Relaxed structures: SiS2

In SiS2, one Si atom in 12 was replaced by Cu or Se. All runs used one cell of 36 atoms, in which the atoms and the lattice relaxed.

Cu substituting for Si in SiS2 (Ibam), 1 in 12, spin-polarized, relaxed in r2SCAN+D3(BJ):
36
Lattice="2.7964 4.6229 -8.3861 2.7964 4.6229 8.3861 11.1984 -0.0075 0" pbc="T T T"
Si 2.796 4.623 -7.094
Si 8.396 4.619 -7.009
S 12.703 3.719 -5.697
S 4.088 5.519 -5.697
S 7.251 3.481 -5.612
S 9.54 5.758 -5.612
Cu 2.796 4.623 -4.172
Si 8.396 4.619 -4.213
S 9.576 3.518 -2.816
S 7.215 5.721 -2.816
S 4.066 3.691 -2.648
S 12.725 5.547 -2.648
Si 8.396 4.619 -1.418
Si 2.796 4.623 -1.254
S 10.101 1.197 -0.085
S 6.69 8.041 -0.085
S 4.387 1.065 -0.02
S 7.231 3.502 -0.018
S 9.56 5.737 -0.018
S 12.404 8.174 -0.02
S 12.857 3.446 0.123
S 3.934 5.793 0.123
Si 8.396 4.619 1.382
Si 2.796 4.623 1.476
S 3.935 3.457 2.847
S 9.6 3.538 2.779
S 7.191 5.7 2.779
S 12.856 5.781 2.847
Si 2.796 4.623 4.215
Si 8.396 4.619 4.17
S 7.297 3.437 5.572
S 12.766 3.538 5.575
S 4.025 5.701 5.575
S 9.494 5.801 5.572
Si 2.796 4.623 6.941
Si 8.396 4.619 6.975

Cu substituting for Si in SiS2 (Ibam), 1 in 12, spin-polarized, relaxed in rVV10:
36
Lattice="2.7638 4.6279 -8.4964 2.7638 4.6279 8.4964 11.068 -0.0076 0" pbc="T T T"
Si 2.764 4.628 -7.179
Si 8.298 4.624 -7.101
S 12.533 3.684 -5.779
S 4.062 5.565 -5.779
S 7.137 3.477 -5.685
S 9.458 5.771 -5.685
Si 8.298 4.624 -4.268
Cu 2.764 4.628 -4.227
S 9.492 3.512 -2.852
S 7.103 5.736 -2.852
S 4.042 3.658 -2.677
S 12.554 5.591 -2.677
Si 8.298 4.624 -1.436
Si 2.764 4.628 -1.281
S 9.949 1.2 -0.085
S 6.646 8.048 -0.085
S 4.307 1.075 -0.02
S 7.119 3.497 -0.017
S 9.477 5.751 -0.017
S 12.288 8.173 -0.02
S 12.671 3.45 0.121
S 3.925 5.798 0.121
Si 8.298 4.624 1.4
Si 2.764 4.628 1.489
S 9.52 3.536 2.815
S 7.075 5.712 2.815
S 3.903 3.44 2.885
S 12.693 5.808 2.885
Si 8.298 4.624 4.223
Si 2.764 4.628 4.273
S 7.193 3.425 5.645
S 12.587 3.535 5.649
S 4.008 5.713 5.649
S 9.402 5.823 5.645
Si 2.764 4.628 7.037
Si 8.298 4.624 7.069

Se substituting for Si in SiS2 (Ibam), 1 in 12, relaxed in r2SCAN+D3(BJ):
36
Lattice="2.7559 5.3211 -8.5292 2.5463 4.8448 8.1956 10.5696 0.0176 -0.1298" pbc="T T T"
Si 2.872 5.481 -7.378
Si 7.874 5.233 -7.081
S 2.172 4.134 -5.833
S 6.668 4.097 -5.714
S 9.025 6.315 -5.642
Se 3.551 5.236 -4.456
Si 7.83 5.186 -4.282
S 12.658 6.307 -3.253
S 8.961 4.028 -2.897
S 6.655 6.298 -2.884
S 3.88 3.564 -2.599
Si 2.82 4.997 -1.545
Si 7.769 5.106 -1.486
S 6.458 9.11 -0.598
S 11.94 4.173 -0.367
S 9.245 1.061 -0.27
S 3.833 6.282 -0.154
S 11.57 8.894 -0.239
S 6.666 3.887 -0.131
S 8.871 6.25 -0.064
S 4.095 1.124 0.031
Si 13.149 5.222 1.041
Si 7.8 5.002 1.298
S 1.153 1.574 2.261
S 12.021 6.364 2.438
S 3.711 3.995 2.51
S 8.963 3.781 2.61
S 6.71 6.091 2.77
Si 13.123 5.115 3.775
Si 7.845 4.849 4.077
S 11.983 3.827 5.028
S 6.685 3.654 5.421
S 3.607 6.212 5.368
S 9.003 5.906 5.523
Si 13.042 4.934 6.495
Si 7.784 4.785 6.864

Se substituting for Si in SiS2 (Ibam), 1 in 12, relaxed in rVV10:
36
Lattice="2.7111 5.1234 -8.6272 2.5894 4.7571 8.3746 10.6188 -0.0097 -0.0765" pbc="T T T"
Si 13.375 5.243 -7.605
Si 7.902 5.059 -7.069
S 12.471 3.921 -6.125
S 6.704 3.918 -5.661
S 9.057 6.185 -5.627
Se 3.322 4.941 -4.562
Si 7.875 5.044 -4.226
S 12.496 6.011 -3.229
S 9.046 3.907 -2.813
S 6.683 6.161 -2.813
S 3.949 3.413 -2.567
Si 2.774 4.818 -1.558
Si 7.827 4.99 -1.389
S 6.447 8.805 -0.567
S 9.3 1.094 -0.322
S 11.953 3.957 -0.279
S 3.792 6.16 -0.19
S 11.687 8.638 -0.056
S 6.701 3.772 -0.006
S 4.116 1.102 0.1
S 8.936 6.148 0.059
Si 13.183 5.056 1.109
Si 7.855 4.888 1.443
S 1.165 1.477 2.273
S 3.746 3.861 2.526
S 12.06 6.204 2.541
S 9.062 3.671 2.764
S 6.745 5.96 2.954
Si 13.204 4.952 3.877
Si 7.94 4.731 4.27
S 12.054 3.671 5.169
S 3.69 6.08 5.411
S 6.802 3.513 5.655
S 9.119 5.808 5.722
Si 13.14 4.808 6.635
Si 7.901 4.684 7.106
